Tetragonal LaZn3Ge from first principles

LaZn3Ge was modelled from LaAu3Ge (Cm) by replacing Au by Zn.

Our DFT code relaxed the cell in PBEsol, with our DFT code's soft PAW datasets, plane waves to 420 eV, Gaussian smearing of 0.1 eV. A copy was also relaxed with the machine-learned potential PET-OMat-S.

Computing times, on virtual CPUs of a shared AMD EPYC server
Method | k-points | One run
PBEsol (our DFT code) | 9×9×9 | 68 s on 1 CPU
r2SCAN (VASP) | 9×9×9 | not given
PET-OMat-S | n/a | under 1 s on 1 CPU
One run is the wall time to compute the 5-atom cell from scratch, at fixed geometry with those k-points, plus any analysis of its bands, orbitals and charges, which differs between methods.

The cell's proportions changed by 51% as it relaxed. The plasma energy is the unscreened one, from the bands' slopes on the Fermi surface, which was sampled on a fine grid of its own, and not on the k-mesh. It is not the plasmon's energy, which is shifted by transitions between bands. Among metals that have been measured, Drude fits to optical data mostly come within 10% of such values for simple and noble metals. They are up to about 40% lower for transition metals and their compounds, and lower still for strongly correlated ones. The mean over directions is a root mean square, and can be far from the value in any one direction: here the values in the basal plane and along c differ by a factor of up to 1.6. The product ρλ of resistivity and mean free path follows from the Fermi surface alone, which was sampled on a fine grid of its own, and not on the k-mesh. It assumes one mean free path λ for all electrons, and gives neither ρ nor λ by itself. The smaller it is, the less resistivity a thin film's or wire's surfaces add. As a guide to real films it is rough: among metals that have been measured, fits to resistivity against thickness match it for some, and are larger for most, at times tenfold. The mean over directions is a harmonic one, and can be far from the value in any one direction: here the values in the basal plane and along c differ by a factor of up to 1.9.

The crystal is tetragonal (I4mm). Its primitive cell in extended XYZ format, in Å:
5
Lattice="2.9536 -2.9605 -0.202 2.9536 2.9605 -0.202 -2.5896 0 5.525" pbc="T T T"
Ge 3.016 0 0.967
La 5.892 0 -0.372
Zn 0.258 0 4.03
Zn 1.643 1.48 2.584
Zn 1.643 -1.48 2.584

Formation energy (eV/atom): PBEsol gives −0.496, PET-OMat-S gives −0.494
Volume per atom (Å³): PBEsol gives 18.71, PET-OMat-S gives 19.77
Drude plasma energy (mean over directions), in eV: PBEsol gives 3.72
Resistivity times mean free path, ρλ (mean over directions), in 10⁻¹⁶ Ω m²: PBEsol gives 23.5

It has no band gap in PBEsol, and the states at the Fermi level are mainly La d and Zn p. r2SCAN in our DFT code has no result, as it relaxes the parent to another structure. The hybrid HSE06 in our DFT code has no result, as it relaxes the parent to another structure.

At 0 K, PBEsol finds no imaginary vibration in a supercell of 135 atoms.